HfTi3C4 (Pm-3m)

This crystal was derived from TiC (Fm-3m) by replacing 25% of the Ti by Hf in an ordered pattern.

How was it computed?
Structure relaxed by PBEsol in the program VASP. Relaxed separately: the machine-learned potential PET-OMAD-S.

Computing times, on virtual CPUs of a shared server
Method | k-points | One run
PBEsol (VASP) | 9×9×9 | 42 s on 1 CPU
r2SCAN (VASP) | 9×9×9 | 4.2 min on 1 CPU
PET-OMAD-S | n/a | under 1 s on 1 CPU
One run is the wall time to compute the 8-atom cell from scratch, at fixed geometry with those k-points, plus any analysis of its bands, orbitals and charges, which differs between methods.

The formation energy's elemental references include diamond-cubic C. The thermal expansion is from quasi-harmonic theory to first order, for the perfect crystal. Against 85 measured crystals, PBEsol's mean coefficient was typically 8% off in insulators and 12% in metals, mostly too low, and one time in ten a quarter off or more. The phonons were computed in supercells, with k-meshes of their own and a smearing of 0.3 eV. The learned potential's expansion is only a rough guide: typically 10% off PBEsol's, and at times a third or more. A metal's electrons add a small part, which the learned potential leaves out. The heat capacity is that of harmonic phonons and any free electrons at the static lattice, with the work of expansion. Against 97 measured crystals, PBEsol's heat capacity was typically 1.5% off, and one time in ten 5% or more.

What does the calculation predict?
Property | PBEsol | PET-OMAD-S
Formation energy (eV/atom) | −0.893 | −0.894
Volume per atom (Å³) | 10.56 | 10.59
Mean linear thermal expansion coefficient at 300 K (10⁻⁶/K) | 5.85 | 7.02
Heat capacity at constant pressure at 300 K (J/(K·mol of atoms)) | 17.9 | 18.4

It has no band gap in PBEsol, and the states at the Fermi level are mainly Ti d and C p.

What is known of its stability?
At 0 K, PBEsol finds no imaginary vibration at the zone centre. Its PBEsol energy of mixing from TiC and HfC in the Fm-3m structure is +55 meV/atom.

Where are the atoms?
{"space_group": "Pm-3m (No. 221)", "abc_angstrom": [4.387, 4.387, 4.387], "angles": [90, 90, 90], "sites": [["C", "1b", 0.5, 0.5, 0.5], ["C", "3d", 0, 0, 0.5], ["Hf", "1a", 0, 0, 0], ["Ti", "3c", 0, 0.5, 0.5]]}